Computed properties of VTe3 (Cmcm)

The starting structure is a calculated one from the Alexandria database (agm003296218).

Method
The geometry is from r2SCAN+D3(BJ) (VASP, 500 eV cutoff) under symmetry constraints. Single-point runs followed with SG4 (VASP). Values from rev-vdW-DF2 (VASP) follow a separate relaxation.

Computing times, on virtual CPUs of a shared Intel Xeon server
Method | k-points | One run
r2SCAN+D3(BJ) (VASP) | 11×11×5 | not given
r2SCAN+D3(BJ) (GPAW) | 11×11×5 | 6.9 min on 8 CPUs
rev-vdW-DF2 (VASP) | 11×11×5 | not given
SG4 (VASP) | 11×11×5 | not given
PBEsol+DMFT (w2dynamics) | 10×10×4 | not given
One run is the wall time to compute the 8-atom cell from scratch, at fixed geometry with those k-points, plus any analysis of its bands, orbitals and charges, which differs between methods. DMFT's k-points and times are for primitive cells, which can have fewer atoms, and one run covers its bands and all the iterations of its loop.

SG4 is a GGA for solids, built on the semiclassical atom's expansion to fourth order. The density of states is a broadened average over interpolated bands, and can be 20% or more from the value at the Fermi level itself. The k-mesh alone can make changes of about 3% in the density of states, so its trend here is hardly resolved.

Structure
The crystal is orthorhombic (Cmcm). Its primitive cell in JSON:
{"lattice_angstrom": [[-3.5323, 0.0, 0.0], [-1.7662, 6.5953, 0.0], [0.0, 0.0, -8.4449]], "species": ["V", "V", "Te", "Te", "Te", "Te", "Te", "Te"], "fractional": [[0.7617, 0.4767, 0.75], [0.2383, 0.5233, 0.25], [0.4147, 0.1707, 0.75], [0.5853, 0.8293, 0.25], [0.8505, 0.299, 0.4335], [0.1495, 0.701, 0.5665], [0.1495, 0.701, 0.9335], [0.8505, 0.299, 0.0665]]}

Properties
Method | Formation energy (eV/atom) | Volume per atom (Å³) | Density of states at E_F (states/eV per atom)
r2SCAN+D3(BJ) | −0.233 | 24.59 | 0.45
rev-vdW-DF2 | −0.222 | 24.56 | 0.53
SG4 | n/a | n/a | 0.52

It has no band gap in r2SCAN+D3(BJ), and the states at the Fermi level are mainly V d and Te p. Dynamical mean-field theory (PBEsol+DMFT in w2dynamics; U = 4.9 eV and J = 0.64 eV on V d; a static U of 2 eV on Te p) describes the paramagnet at 600 K. Such results depend on U and J, and some true Mott insulators stay metals. The paramagnet is a Fermi liquid. It has a mass enhancement of 1.2 and no large unscreened d moment.